Relaxed structures: TiMo3

The outermost plane of Ti on both faces of a (010) film of TiMo3 was replaced by Al, Nb or Ta. The film has 16 atoms in its cell. They relaxed, at the in-plane lattice that an earlier step gave it.

A (010) film of TiMo3, about 9 Å thick ({110} on the underlying cubic axes), relaxed in PBEsol:
16
Lattice="8.8689 0 0 0 3.1328 0 0 0 19.5912" pbc="T T F"
Ti 4.434 1.566 6.519
Mo 2.102 0 6.596
Mo 6.767 0 6.596
Mo 0 1.566 6.559
Mo 4.434 0 8.638
Mo 2.229 1.566 8.683
Mo 6.64 1.566 8.683
Ti 0 0 8.755
Ti 4.434 1.566 10.836
Mo 2.205 0 10.909
Mo 6.664 0 10.909
Mo 0 1.566 10.953
Mo 4.434 0 13.032
Mo 2.332 1.566 12.995
Mo 6.537 1.566 12.995
Ti 0 0 13.072

A (010) film of TiMo3, about 9 Å thick ({110} on the underlying cubic axes), relaxed in r2SCAN:
16
Lattice="8.8689 0 0 0 3.1328 0 0 0 19.5912" pbc="T T F"
Mo 2.103 0 6.541
Mo 6.766 0 6.541
Mo 0 1.566 6.506
Ti 4.434 1.566 6.468
Mo 4.434 0 8.629
Ti 0 0 8.738
Mo 2.234 1.566 8.664
Mo 6.635 1.566 8.664
Mo 2.2 0 10.927
Mo 6.669 0 10.927
Ti 4.434 1.566 10.853
Mo 0 1.566 10.962
Mo 2.331 1.566 13.05
Mo 6.537 1.566 13.05
Ti 0 0 13.123
Mo 4.434 0 13.085

A (010) film of TiMo3, about 9 Å thick ({110} on the underlying cubic axes), with Al for the outermost Ti, relaxed in PBEsol:
16
Lattice="8.8689 0 0 0 3.1328 0 0 0 19.5523" pbc="T T F"
Mo 0 1.566 6.496
Al 4.434 1.566 6.544
Mo 2.095 0 6.578
Mo 6.773 0 6.578
Mo 2.262 1.566 8.621
Mo 6.607 1.566 8.621
Ti 0 0 8.679
Mo 4.434 0 8.755
Mo 0 1.566 10.798
Mo 2.172 0 10.931
Mo 6.696 0 10.931
Ti 4.434 1.566 10.873
Al 0 0 13.008
Mo 2.339 1.566 12.974
Mo 6.53 1.566 12.974
Mo 4.434 0 13.057

A (010) film of TiMo3, about 9 Å thick ({110} on the underlying cubic axes), with Al for the outermost Ti, relaxed in r2SCAN:
16
Lattice="8.8689 0 0 0 3.1328 0 0 0 19.5523" pbc="T T F"
Mo 0 1.566 6.443
Mo 2.102 0 6.529
Mo 6.767 0 6.529
Al 4.434 1.566 6.516
Mo 2.264 1.566 8.602
Mo 6.604 1.566 8.602
Ti 0 0 8.663
Mo 4.434 0 8.736
Mo 0 1.566 10.816
Ti 4.434 1.566 10.889
Mo 2.17 0 10.95
Mo 6.699 0 10.95
Al 0 0 13.036
Mo 2.333 1.566 13.023
Mo 6.536 1.566 13.023
Mo 4.434 0 13.109

A (010) film of TiMo3, about 9 Å thick ({110} on the underlying cubic axes), with Nb for the outermost Ti, relaxed in PBEsol:
16
Lattice="8.8689 0 0 0 3.1328 0 0 0 19.5523" pbc="T T F"
Nb 4.434 1.566 6.43
Mo 0 1.566 6.517
Mo 2.127 0 6.567
Mo 6.742 0 6.567
Mo 4.434 0 8.622
Ti 0 0 8.716
Mo 2.227 1.566 8.671
Mo 6.642 1.566 8.671
Ti 4.434 1.566 10.836
Mo 2.207 0 10.881
Mo 6.662 0 10.881
Mo 0 1.566 10.931
Mo 4.434 0 13.036
Mo 2.307 1.566 12.985
Mo 6.561 1.566 12.985
Nb 0 0 13.123

A (010) film of TiMo3, about 9 Å thick ({110} on the underlying cubic axes), with Nb for the outermost Ti, relaxed in r2SCAN:
16
Lattice="8.8689 0 0 0 3.1328 0 0 0 19.5523" pbc="T T F"
Nb 4.434 1.566 6.374
Mo 2.125 0 6.523
Mo 6.744 0 6.523
Mo 0 1.566 6.472
Mo 4.434 0 8.604
Ti 0 0 8.703
Mo 2.232 1.566 8.657
Mo 6.637 1.566 8.657
Ti 4.434 1.566 10.849
Mo 2.203 0 10.895
Mo 6.666 0 10.895
Mo 0 1.566 10.948
Mo 2.309 1.566 13.029
Mo 6.56 1.566 13.029
Mo 4.434 0 13.081
Nb 0 0 13.178

A (010) film of TiMo3, about 9 Å thick ({110} on the underlying cubic axes), with Ta for the outermost Ti, relaxed in PBEsol:
16
Lattice="8.8689 0 0 0 3.1328 0 0 0 19.5523" pbc="T T F"
Ta 4.434 1.566 6.445
Mo 0 1.566 6.518
Mo 2.132 0 6.556
Mo 6.737 0 6.556
Mo 4.434 0 8.638
Ti 0 0 8.711
Mo 2.23 1.566 8.667
Mo 6.639 1.566 8.667
Ti 4.434 1.566 10.841
Mo 2.205 0 10.885
Mo 6.664 0 10.885
Mo 0 1.566 10.914
Mo 4.434 0 13.034
Mo 2.302 1.566 12.997
Mo 6.567 1.566 12.997
Ta 0 0 13.107

A (010) film of TiMo3, about 9 Å thick ({110} on the underlying cubic axes), with Ta for the outermost Ti, relaxed in r2SCAN:
16
Lattice="8.8689 0 0 0 3.1328 0 0 0 19.5523" pbc="T T F"
Ta 4.434 1.566 6.396
Mo 2.13 0 6.509
Mo 6.739 0 6.509
Mo 0 1.566 6.472
Mo 4.434 0 8.619
Ti 0 0 8.697
Mo 2.234 1.566 8.652
Mo 6.635 1.566 8.652
Mo 2.2 0 10.9
Mo 6.669 0 10.9
Mo 0 1.566 10.933
Ti 4.434 1.566 10.855
Mo 2.304 1.566 13.043
Mo 6.565 1.566 13.043
Mo 4.434 0 13.081
Ta 0 0 13.156
